Relaxed structures: Te2MoO9

In Te2MoO9, every Mo atom was replaced by Cr or Se. Each began in the structure of Te2MoO9, and the atoms and the lattice relaxed within its symmetry.

Te2SeO9 (P-3m1), held on the lattice of Te2MoO9, relaxed in PBE (VASP):
{"group": "P-3m1", "cell": {"a": 5.391, "c": 6.598}, "sites": [["O", "3f", 0, 0.5, 0.5], ["O", "6i", 0.1619, 0.3238, 0.8401], ["Se", "1a", 0, 0, 0], ["Te", "2d", "1/3", "2/3", 0.672]]}
